Relaxed structures: Sc2CoGaGe

A uniaxial stress strained Sc2CoGaGe along [100]. Positive strain is tensile. Indices refer to the conventional cell of the ordered crystal (C2/m). The atoms and the rest of the lattice relaxed, so that the only stress is the imposed one.

Sc2CoGaGe (C2/m), relaxed in PBEsol:
{"group": "C2/m", "cell": {"a": 9.748, "b": 3.972, "c": 9.603, "beta": 116.2}, "sites": [["Co", "4i", 0.2187, 0.5, 0.334], ["Ga", "4i", 0.1533, 0.5, 0.5576], ["Ge", "4i", 0.0259, 0.5, 0.8816], ["Sc", "4i", 0.0022, 0, 0.33], ["Sc", "4i", 0.1852, 0, 0.1175]]}

Sc2CoGaGe (C2/m), -1.5% uniaxial strain along [100], relaxed in r2SCAN:
{"group": "C2/m", "cell": {"a": 9.661, "b": 4.014, "c": 9.706, "beta": 115.77}, "sites": [["Co", "4i", 0.2197, 0.5, 0.3324], ["Ga", "4i", 0.1552, 0.5, 0.558], ["Ge", "4i", 0.025, 0.5, 0.882], ["Sc", "4i", 0.0033, 0, 0.331], ["Sc", "4i", 0.1858, 0, 0.1188]]}

Sc2CoGaGe (C2/m), -1.5% uniaxial strain along [100], relaxed in PBEsol:
{"group": "C2/m", "cell": {"a": 9.602, "b": 3.985, "c": 9.62, "beta": 115.76}, "sites": [["Co", "4i", 0.219, 0.5, 0.3322], ["Ga", "4i", 0.1544, 0.5, 0.5572], ["Ge", "4i", 0.0265, 0.5, 0.8822], ["Sc", "4i", 0.0015, 0, 0.3296], ["Sc", "4i", 0.1852, 0, 0.1179]]}

Sc2CoGaGe (C2/m), -3% uniaxial strain along [100], relaxed in r2SCAN:
{"group": "C2/m", "cell": {"a": 9.514, "b": 4.027, "c": 9.728, "beta": 115.35}, "sites": [["Co", "4i", 0.2196, 0.5, 0.3312], ["Ga", "4i", 0.1559, 0.5, 0.5578], ["Ge", "4i", 0.0255, 0.5, 0.8826], ["Sc", "4i", 0.0024, 0, 0.3307], ["Sc", "4i", 0.1857, 0, 0.1194]]}

Sc2CoGaGe (C2/m), -3% uniaxial strain along [100], relaxed in PBEsol:
{"group": "C2/m", "cell": {"a": 9.456, "b": 3.999, "c": 9.64, "beta": 115.33}, "sites": [["Co", "4i", 0.219, 0.5, 0.3308], ["Ga", "4i", 0.1553, 0.5, 0.5569], ["Ge", "4i", 0.0271, 0.5, 0.8829], ["Sc", "4i", 0.0007, 0, 0.3292], ["Sc", "4i", 0.1849, 0, 0.1184]]}

Sc2CoGaGe (C2/m), -4.5% uniaxial strain along [100], relaxed in r2SCAN:
{"group": "C2/m", "cell": {"a": 9.366, "b": 4.043, "c": 9.75, "beta": 114.93}, "sites": [["Co", "4i", 0.2193, 0.5, 0.3302], ["Ga", "4i", 0.1565, 0.5, 0.5576], ["Ge", "4i", 0.026, 0.5, 0.8832], ["Sc", "4i", 0.0014, 0, 0.3304], ["Sc", "4i", 0.1853, 0, 0.1198]]}

Sc2CoGaGe (C2/m), -4.5% uniaxial strain along [100], relaxed in PBEsol:
{"group": "C2/m", "cell": {"a": 9.31, "b": 4.014, "c": 9.669, "beta": 114.92}, "sites": [["Co", "4i", 0.2185, 0.5, 0.3297], ["Ga", "4i", 0.1562, 0.5, 0.5568], ["Ge", "4i", 0.0277, 0.5, 0.8837], ["Sc", "4i", 0.0004, 0, 0.6712], ["Sc", "4i", 0.1844, 0, 0.119]]}

Sc2CoGaGe (C2/m), -4.5% uniaxial strain along [100], other dimensions held, relaxed in r2SCAN:
{"group": "C2/m", "cell": {"a": 9.366, "b": 4.0, "c": 9.609, "beta": 115.17}, "sites": [["Co", "4i", 0.2197, 0.5, 0.331], ["Ga", "4i", 0.1552, 0.5, 0.5575], ["Ge", "4i", 0.0266, 0.5, 0.8832], ["Sc", "4i", 0.0017, 0, 0.33], ["Sc", "4i", 0.1852, 0, 0.1184]]}

Sc2CoGaGe (C2/m), -4.5% uniaxial strain along [100], other dimensions held, relaxed in PBEsol:
{"group": "C2/m", "cell": {"a": 9.31, "b": 3.972, "c": 9.521, "beta": 115.18}, "sites": [["Co", "4i", 0.2191, 0.5, 0.3306], ["Ga", "4i", 0.1546, 0.5, 0.5567], ["Ge", "4i", 0.0283, 0.5, 0.8836], ["Sc", "4i", 0.0001, 0, 0.6716], ["Sc", "4i", 0.1843, 0, 0.1175]]}
